Crystal record: Y3VCo8 (R3m)

The starting structure is Materials Project mp-1216183.

VASP relaxed the atoms and the lattice in PBE, with PBE PAW potentials (V_pv, Co, Y_sv), a 520 eV cutoff, Gaussian smearing of 0.1 eV and 6×6×6 k-points along the computed cell's own vectors. The spins are collinear and spin–orbit coupling is left out, so no moment has an orbital part. An atom's moment is the part within a sphere round it, so the atoms' moments needn't add up to the cell's. In a test, such moments on V to Ni lay typically 0.2 to 0.4 μB from measured ordered moments. In a test, a search of spin orders like the one below ended with antiparallel spins for three in four known antiferromagnets, and with parallel ones for seven in eight ferromagnets.

Computing times, on virtual CPUs of a shared server
Method | k-points | Work | Runs | Total CPU time
PBE (VASP) | 6×6×6 | 1 cell of 12 atoms, relaxed | 9 | 14 h
A total includes any relaxation, mostly from another method's geometry, and further runs for band edges, spin states, other properties or references, whose cells and meshes can differ.

The PBE formation energy is against the pure elements, each relaxed by the same method, and has no fitted corrections. In a test on known compounds, such values lay typically 0.05 eV per atom from measured enthalpies, and over 0.18 in one case of ten. It doesn't show whether the crystal is stable against other compounds.

Net spin moment of the 12-atom cell: PBE gives 6.09 μB
Formation energy: PBE gives −0.152 eV/atom
Volume: PBE gives 14.63 Å³ per atom

In PBE the state given has antiparallel spins that don't cancel, and no gap or one of under 0.1 eV. Its spins started with sizes of 2.5 μB on V and 2.5 μB on Co. The crystal was first relaxed from a start with parallel spins, and two other patterns of signs were then tried at that geometry. The first state is the one given. The nearest other had antiparallel spins that cancel, and lay 6 meV per atom of Co above it. So small a difference leaves the true order open. The relaxation kept the symmetry of the atoms and their starting spins. Any distortions of under 0.02 Å were then averaged out.

The crystal is trigonal, R3m (No. 160, hexagonal axes), with a = 5.065 Å, c = 23.712 Å. These and the sites are of the conventional cell, and the computed one has 12 atoms.

Element | Site | Position | Spin moment in PBE (μB)
V | 3a | 0, 0, 0.3274 | −0.25
Co | 9b | 0.0025, 0.5012, 0.0810 | 1.01
Co | 9b | 0.1726, 0.3452, 0.2530 | 0.54
Co | 3a | 0, 0, 0.4979 | 1.26
Co | 3a | 0, 0, 0.6685 | 1.33
Y | 3a | 0, 0, 0.0015 | −0.18
Y | 3a | 0, 0, 0.8608 | −0.19
Y | 3a | 0, 0, 0.1420 | −0.24